Relaxed structures: CrN

One point defect at a time was put into CrN: N vacancy; Cr vacancy. The perfect cell has 32 atoms. Its lattice was held, and the atoms relaxed.

CrN (I4/mmm), spin-polarized, relaxed in LDA (Quantum ESPRESSO):
{"group": "I4/mmm", "cell": {"a": 2.844, "c": 4.01}, "sites": [["Cr", "2a", 0, 0, 0], ["N", "2b", 0, 0, 0.5]]}

A neutral N vacancy in CrN (I4/mmm), 32-atom cell, spin-polarized, relaxed in LDA (Quantum ESPRESSO):
{"group": "I4/mmm", "cell": {"a": 8.045, "c": 8.02}, "sites": [["Cr", "4d", 0, 0.5, 0.25], ["Cr", "4e", 0, 0, 0.2553], ["Cr", "8f", 0.25, 0.25, 0.25], ["Cr", "8i", 0, 0.2541, 0], ["Cr", "8j", 0, 0.2396, 0.5], ["N", "2a", 0, 0, 0], ["N", "4c", 0, 0.5, 0], ["N", "8h", 0.2477, 0.2477, 0.5], ["N", "16n", 0, 0.2485, 0.2522]]}

A neutral Cr vacancy in CrN (I4/mmm), 32-atom cell, spin-polarized, relaxed in LDA (Quantum ESPRESSO):
{"group": "I4/mmm", "cell": {"a": 8.045, "c": 8.02}, "sites": [["Cr", "2b", 0, 0, 0.5], ["Cr", "4c", 0, 0.5, 0], ["Cr", "8h", 0.2397, 0.2397, 0], ["Cr", "16n", 0, 0.2408, 0.2452], ["N", "4d", 0, 0.5, 0.25], ["N", "4e", 0, 0, 0.2512], ["N", "8f", 0.25, 0.25, 0.25], ["N", "8i", 0, 0.2551, 0], ["N", "8j", 0, 0.2503, 0.5]]}
